Relaxed structures: MnSi

Hydrostatic pressure was applied to MnSi. The atoms and the lattice relaxed at each pressure.

MnSi (P213), at 5 GPa, spin-polarized, relaxed in PBEsol (VASP):
{"group": "P2_13", "cell": {"a": 4.439}, "sites": [["Mn", "4a", 0.1122, 0.1122, 0.1122], ["Si", "4a", 0.0957, 0.5957, 0.9043]]}

MnSi (P213), at 5 GPa, spin-polarized, relaxed in r2SCAN (GPAW) (doubtful):
{"group": "P2_13", "cell": {"a": 4.527}, "sites": [["Mn", "4a", 0.1104, 0.1104, 0.1104], ["Si", "4a", 0.0953, 0.5953, 0.9047]]}

MnSi (P213), at 10 GPa, spin-polarized, relaxed in PBEsol (VASP):
{"group": "P2_13", "cell": {"a": 4.409}, "sites": [["Mn", "4a", 0.1116, 0.1116, 0.1116], ["Si", "4a", 0.0959, 0.5959, 0.9041]]}

MnSi (P213), at 15 GPa, spin-polarized, relaxed in PBEsol (VASP):
{"group": "P2_13", "cell": {"a": 4.383}, "sites": [["Mn", "4a", 0.1112, 0.1112, 0.1112], ["Si", "4a", 0.096, 0.596, 0.904]]}

MnSi (P213), at 15 GPa, spin-polarized, relaxed in r2SCAN (GPAW) (doubtful):
{"group": "P2_13", "cell": {"a": 4.405}, "sites": [["Mn", "4a", 0.112, 0.112, 0.112], ["Si", "4a", 0.096, 0.596, 0.904]]}
